Relaxed structures: Pb3Cd2S5

In Pb3Cd2S5, every S atom was replaced by Se or Te. Each began in the structure of Pb3Cd2S5, and the atoms and the lattice relaxed within its symmetry.

Pb3Cd2S5 (R-3m), relaxed in PBEsol (VASP):
{"group": "R-3m", "cell": {"a": 4.035, "c": 49.287}, "sites": [["Cd", "6c", 0, 0, 0.3988], ["Pb", "3a", 0, 0, 0], ["Pb", "6c", 0, 0, 0.2024], ["S", "3b", 0, 0, 0.5], ["S", "6c", 0, 0, 0.0946], ["S", "6c", 0, 0, 0.2971]]}

Pb3Cd2Se5 (R-3m), relaxed in HSE06 (VASP):
{"group": "R-3m", "cell": {"a": 4.227, "c": 51.66}, "sites": [["Cd", "6c", 0, 0, 0.3989], ["Pb", "3a", 0, 0, 0], ["Pb", "6c", 0, 0, 0.2021], ["Se", "3b", 0, 0, 0.5], ["Se", "6c", 0, 0, 0.0952], ["Se", "6c", 0, 0, 0.2974]]}

Pb3Cd2Se5 (R-3m), relaxed in PBEsol (VASP):
{"group": "R-3m", "cell": {"a": 4.19, "c": 51.039}, "sites": [["Cd", "6c", 0, 0, 0.3989], ["Pb", "3a", 0, 0, 0], ["Pb", "6c", 0, 0, 0.2022], ["Se", "3b", 0, 0, 0.5], ["Se", "6c", 0, 0, 0.0949], ["Se", "6c", 0, 0, 0.2972]]}

Pb3Cd2Se5 (R-3m), relaxed in r2SCAN (VASP):
{"group": "R-3m", "cell": {"a": 4.229, "c": 51.812}, "sites": [["Cd", "6c", 0, 0, 0.3989], ["Pb", "3a", 0, 0, 0], ["Pb", "6c", 0, 0, 0.2021], ["Se", "3b", 0, 0, 0.5], ["Se", "6c", 0, 0, 0.0951], ["Se", "6c", 0, 0, 0.2973]]}

Pb3Cd2Te5 (R-3m), relaxed in PBEsol (VASP):
{"group": "R-3m", "cell": {"a": 4.438, "c": 54.032}, "sites": [["Cd", "6c", 0, 0, 0.399], ["Pb", "3a", 0, 0, 0], ["Pb", "6c", 0, 0, 0.2018], ["Te", "3b", 0, 0, 0.5], ["Te", "6c", 0, 0, 0.0955], ["Te", "6c", 0, 0, 0.2975]]}

Pb3Cd2Te5 (R-3m), relaxed in r2SCAN (VASP):
{"group": "R-3m", "cell": {"a": 4.494, "c": 54.975}, "sites": [["Cd", "6c", 0, 0, 0.399], ["Pb", "3a", 0, 0, 0], ["Pb", "6c", 0, 0, 0.2017], ["Te", "3b", 0, 0, 0.5], ["Te", "6c", 0, 0, 0.0957], ["Te", "6c", 0, 0, 0.2977]]}

Pb3Cd2Se5 (R-3m), held on the lattice of Pb3Cd2S5, relaxed in HSE06 (VASP):
{"group": "R-3m", "cell": {"a": 4.072, "c": 49.886}, "sites": [["Cd", "6c", 0, 0, 0.3989], ["Pb", "3a", 0, 0, 0], ["Pb", "6c", 0, 0, 0.2021], ["Se", "3b", 0, 0, 0.5], ["Se", "6c", 0, 0, 0.0952], ["Se", "6c", 0, 0, 0.2974]]}

Pb3Cd2Se5 (R-3m), held on the lattice of Pb3Cd2S5, relaxed in PBEsol (VASP):
{"group": "R-3m", "cell": {"a": 4.035, "c": 49.287}, "sites": [["Cd", "6c", 0, 0, 0.3989], ["Pb", "3a", 0, 0, 0], ["Pb", "6c", 0, 0, 0.2022], ["Se", "3b", 0, 0, 0.5], ["Se", "6c", 0, 0, 0.0949], ["Se", "6c", 0, 0, 0.2973]]}

Pb3Cd2Se5 (R-3m), held on the lattice of Pb3Cd2S5, relaxed in r2SCAN (VASP):
{"group": "R-3m", "cell": {"a": 4.075, "c": 50.01}, "sites": [["Cd", "6c", 0, 0, 0.3989], ["Pb", "3a", 0, 0, 0], ["Pb", "6c", 0, 0, 0.2022], ["Se", "3b", 0, 0, 0.5], ["Se", "6c", 0, 0, 0.0951], ["Se", "6c", 0, 0, 0.2974]]}
